Relaxed structures: CdSe

Biaxial strain was applied to CdSe in the (001) plane. Positive strain is tensile. The atoms and the rest of the lattice relaxed, so that the only stress is the imposed one.

CdSe (F-43m), relaxed in PBE+D3(BJ) (Quantum ESPRESSO):
{"group": "F-43m", "cell": {"a": 6.12}, "sites": [["Cd", "4a", 0, 0, 0], ["Se", "4d", 0.25, 0.25, 0.75]]}

CdSe (F-43m), +0.8% biaxial strain in the (001) plane, relaxed in PBEsol (VASP):
{"group": "I-4m2", "cell": {"a": 4.341, "c": 6.019}, "sites": [["Cd", "2a", 0, 0, 0], ["Se", "2c", 0, 0.5, 0.25]]}

CdSe (F-43m), +0.8% biaxial strain in the (001) plane, relaxed in PBE+D3(BJ) (Quantum ESPRESSO):
{"group": "I-4m2", "cell": {"a": 4.362, "c": 6.046}, "sites": [["Cd", "2a", 0, 0, 0], ["Se", "2c", 0, 0.5, 0.25]]}

CdSe (F-43m), +1.6% biaxial strain in the (001) plane, relaxed in PBEsol (VASP):
{"group": "I-4m2", "cell": {"a": 4.375, "c": 5.946}, "sites": [["Cd", "2a", 0, 0, 0], ["Se", "2c", 0, 0.5, 0.25]]}

CdSe (F-43m), +1.6% biaxial strain in the (001) plane, relaxed in PBE+D3(BJ) (Quantum ESPRESSO):
{"group": "I-4m2", "cell": {"a": 4.397, "c": 5.964}, "sites": [["Cd", "2a", 0, 0, 0], ["Se", "2c", 0, 0.5, 0.25]]}

CdSe (F-43m), +2.4% biaxial strain in the (001) plane, relaxed in PBEsol (VASP):
{"group": "I-4m2", "cell": {"a": 4.41, "c": 5.872}, "sites": [["Cd", "2a", 0, 0, 0], ["Se", "2d", 0, 0.5, 0.75]]}

CdSe (F-43m), +2.4% biaxial strain in the (001) plane, relaxed in PBE+D3(BJ) (Quantum ESPRESSO):
{"group": "I-4m2", "cell": {"a": 4.431, "c": 5.888}, "sites": [["Cd", "2a", 0, 0, 0], ["Se", "2c", 0, 0.5, 0.25]]}

CdSe (F-43m), +2.4% biaxial strain in the (001) plane, relaxed in vdW-DF-cx (SIESTA):
{"group": "I-4m2", "cell": {"a": 4.439, "c": 5.897}, "sites": [["Cd", "2a", 0, 0, 0], ["Se", "2d", 0, 0.5, 0.75]]}

CdSe (F-43m), +2.4% biaxial strain in the (001) plane, other dimensions held, relaxed in PBEsol (VASP):
{"group": "I-4m2", "cell": {"a": 4.41, "c": 6.09}, "sites": [["Cd", "2a", 0, 0, 0], ["Se", "2d", 0, 0.5, 0.75]]}

CdSe (F-43m), +2.4% biaxial strain in the (001) plane, other dimensions held, relaxed in PBE+D3(BJ) (Quantum ESPRESSO):
{"group": "I-4m2", "cell": {"a": 4.431, "c": 6.12}, "sites": [["Cd", "2a", 0, 0, 0], ["Se", "2c", 0, 0.5, 0.25]]}

CdSe (F-43m), +2.4% biaxial strain in the (001) plane, other dimensions held, relaxed in vdW-DF-cx (SIESTA):
{"group": "I-4m2", "cell": {"a": 4.439, "c": 6.131}, "sites": [["Cd", "2a", 0, 0, 0], ["Se", "2d", 0, 0.5, 0.75]]}
